Relaxed structures: PbZn4Te5

In PbZn4Te5, every Te atom was replaced by S or Se. Each began in the structure of PbZn4Te5, and the atoms and the lattice relaxed within its symmetry.

PbZn4Te5 (I4/mmm), unstable to distortion according to a learned potential, relaxed in PBEsol (VASP):
{"group": "I4/mmm", "cell": {"a": 4.183, "c": 28.687}, "sites": [["Pb", "2a", 0, 0, 0], ["Te", "2b", 0, 0, 0.5], ["Te", "4e", 0, 0, 0.1075], ["Te", "4e", 0, 0, 0.2981], ["Zn", "4e", 0, 0, 0.2032], ["Zn", "4e", 0, 0, 0.3969]]}

PbZn4Te5 (I4/mmm), unstable to distortion according to a learned potential, relaxed in optPBE-vdW (VASP):
{"group": "I4/mmm", "cell": {"a": 4.309, "c": 29.432}, "sites": [["Pb", "2a", 0, 0, 0], ["Te", "2b", 0, 0, 0.5], ["Te", "4e", 0, 0, 0.1078], ["Te", "4e", 0, 0, 0.2974], ["Zn", "4e", 0, 0, 0.2032], ["Zn", "4e", 0, 0, 0.3965]]}

PbZn4Te5 (I4/mmm), unstable to distortion according to a learned potential, relaxed in SCAN (VASP):
{"group": "I4/mmm", "cell": {"a": 4.209, "c": 28.795}, "sites": [["Pb", "2a", 0, 0, 0], ["Te", "2b", 0, 0, 0.5], ["Te", "4e", 0, 0, 0.1076], ["Te", "4e", 0, 0, 0.2976], ["Zn", "4e", 0, 0, 0.203], ["Zn", "4e", 0, 0, 0.3953]]}

PbZn4S5 (I4/mmm), unstable to distortion according to a learned potential, relaxed in r2SCAN (VASP):
{"group": "I4/mmm", "cell": {"a": 3.811, "c": 25.636}, "sites": [["Pb", "2a", 0, 0, 0], ["S", "2b", 0, 0, 0.5], ["S", "4e", 0, 0, 0.1101], ["S", "4e", 0, 0, 0.2971], ["Zn", "4e", 0, 0, 0.2034], ["Zn", "4e", 0, 0, 0.3912]]}

PbZn4Se5 (I4/mmm), unstable to distortion according to a learned potential, relaxed in r2SCAN (VASP):
{"group": "I4/mmm", "cell": {"a": 3.967, "c": 26.98}, "sites": [["Pb", "2a", 0, 0, 0], ["Se", "2b", 0, 0, 0.5], ["Se", "4e", 0, 0, 0.109], ["Se", "4e", 0, 0, 0.2974], ["Zn", "4e", 0, 0, 0.2031], ["Zn", "4e", 0, 0, 0.392]]}

PbZn4Se5 (I4/mmm), unstable to distortion according to a learned potential, relaxed in PBEsol (VASP):
{"group": "I4/mmm", "cell": {"a": 3.917, "c": 26.859}, "sites": [["Pb", "2a", 0, 0, 0], ["Se", "2b", 0, 0, 0.5], ["Se", "4e", 0, 0, 0.1082], ["Se", "4e", 0, 0, 0.2976], ["Zn", "4e", 0, 0, 0.2031], ["Zn", "4e", 0, 0, 0.393]]}

PbZn4Se5 (I4/mmm), unstable to distortion according to a learned potential, relaxed in optPBE-vdW (VASP):
{"group": "I4/mmm", "cell": {"a": 4.031, "c": 27.46}, "sites": [["Pb", "2a", 0, 0, 0], ["Se", "2b", 0, 0, 0.5], ["Se", "4e", 0, 0, 0.1086], ["Se", "4e", 0, 0, 0.2973], ["Zn", "4e", 0, 0, 0.203], ["Zn", "4e", 0, 0, 0.3925]]}

PbZn4Se5 (I4/mmm), unstable to distortion according to a learned potential, relaxed in SCAN (VASP):
{"group": "I4/mmm", "cell": {"a": 3.954, "c": 26.96}, "sites": [["Pb", "2a", 0, 0, 0], ["Se", "2b", 0, 0, 0.5], ["Se", "4e", 0, 0, 0.1089], ["Se", "4e", 0, 0, 0.2971], ["Zn", "4e", 0, 0, 0.2027], ["Zn", "4e", 0, 0, 0.3915]]}
